Orthorhombic CsRbLi2Cd2Te4 from first principles

CsRbLi2Cd2Te4 was built from CsLiCdTe2 (I-4m2) by replacing 50% of the Cs by Rb in an ordered pattern.

How was it computed?
Structure relaxed by HSE06 in our DFT code. Relaxed separately: r2SCAN (our DFT code) and the machine-learned potential PET-OMat-S.

Computing times, on virtual CPUs of a shared AMD EPYC server
Method | k-points | One run
HSE06 (our DFT code) | 4×4×4 | 94 s on 4 CPUs
r2SCAN (our DFT code) | 4×4×4 | 97 s on 1 CPU
MS2 (GPAW) | 4×4×4 | not given
MS-PBEl (VASP) | 4×4×4 | not given
DD-RSH-CAM (VASP) | 2×2×2 | not given
PET-OMat-S | n/a | under 1 s on 1 CPU
One run is the wall time to compute the 10-atom cell from scratch, at fixed geometry with those k-points, plus any analysis of its bands, orbitals and charges, which differs between methods. One run of DD-RSH-CAM (VASP) leaves out the run for its permittivity.

Spin-orbit coupling is left out of the properties listed below, though the crystal holds Te.

Where are the atoms?
The crystal is orthorhombic (C222). Its primitive cell in extended XYZ format, in Å:
10
Lattice="4.6386 4.6386 0 4.6374 -4.6374 0 -2.3193 -2.3193 -7.8493" pbc="T T T"
Li 4.637 -2.317 -3.925
Li 0.001 -2.32 -3.925
Cd 2.315 -4.635 -3.925
Cd 2.322 -0.003 -3.925
Te 2.319 -2.319 -2.248
Te 2.319 2.319 -2.254
Te 0 0 -5.595
Te 4.638 0.001 -5.602
Rb 0 0 0
Cs 4.638 0.001 0

What does the calculation predict?
Property | HSE06 | r2SCAN | PET-OMat-S
Band gap (eV) | 2.32 | 2.01 | n/a
Formation energy (eV/atom) | −1.023 | −1.061 | −0.902
Volume per atom (Å³) | 33.77 | 33.64 | 34.46
Bulk modulus (GPa) | 18 | 20 | 17
Harmonic-mean electron mass (m_e) | 0.190 | 0.200 | n/a
Harmonic-mean hole mass (m_e) | 0.52 | 0.59 | n/a

In HSE06 the gap is direct in this ordered cell. LDA in the program VASP disagrees on the volume per atom, giving 30.45 Å³. Local-orbital PBEsol+D3 in the program SIESTA disagrees on the volume per atom, giving 31.18 Å³.

What is known of its stability?
At 0 K, PBEsol in our DFT code finds no imaginary vibration at the zone centre.